Relaxed structures: NiPt

Films of NiPt with (101) faces were cut to different thicknesses. Each has the bulk's composition, and bare surfaces. Indices refer to the conventional cell of the ordered crystal (P4/mmm). On the cubic axes of the simpler crystal in which Ni and Pt aren't told apart, (101) is of the type {111}. The in-plane lattice was held at the bulk's, and all atoms relaxed.

The (101) surface of NiPt (P4/mmm), 4.3 Å film, spin-polarized, relaxed in PBE:
4
Lattice="4.5317 0 0 0 2.7214 0 0 0 15.1749" pbc="T T F"
Pt 2.939 0 6.5
Ni 0.629 1.361 6.551
Ni 3.551 1.361 8.624
Pt 1.242 0 8.675

The (101) surface of NiPt (P4/mmm), 8.7 Å film, spin-polarized, relaxed in PBE:
8
Lattice="4.5317 0 0 0 2.7214 0 0 0 19.5246" pbc="T T F"
Pt 2.9 0 6.515
Ni 0.6 1.361 6.552
Pt 1.266 0 8.695
Ni 3.53 1.361 8.678
Pt 4.191 0 10.83
Ni 1.927 1.361 10.846
Pt 2.557 0 13.01
Ni 0.326 1.361 12.973

The (101) surface of NiPt (P4/mmm), 13.0 Å film, spin-polarized, relaxed in PBE:
12
Lattice="4.5317 0 0 0 2.7214 0 0 0 23.8744" pbc="T T F"
Pt 2.929 0 6.508
Ni 0.626 1.361 6.551
Pt 1.269 0 8.692
Ni 3.531 1.361 8.673
Pt 4.166 0 10.843
Ni 1.906 1.361 10.857
Pt 2.568 0 13.032
Ni 0.297 1.361 13.017
Pt 0.933 0 15.183
Ni 3.203 1.361 15.201
Ni 1.576 1.361 17.323
Pt 3.805 0 17.366

The (101) surface of NiPt (P4/mmm), 17.4 Å film, spin-polarized, relaxed in PBE:
16
Lattice="4.5317 0 0 0 2.7214 0 0 0 28.2241" pbc="T T F"
Pt 2.926 0 6.509
Ni 0.623 1.361 6.549
Pt 1.271 0 8.688
Ni 3.533 1.361 8.673
Pt 4.172 0 10.838
Ni 1.908 1.361 10.854
Pt 2.56 0 13.025
Ni 0.291 1.361 13.018
Pt 0.918 0 15.199
Ni 3.188 1.361 15.206
Pt 3.838 0 17.386
Ni 1.571 1.361 17.37
Pt 2.207 0 19.536
Ni 4.477 1.361 19.551
Pt 0.552 0 21.715
Ni 2.855 1.361 21.675
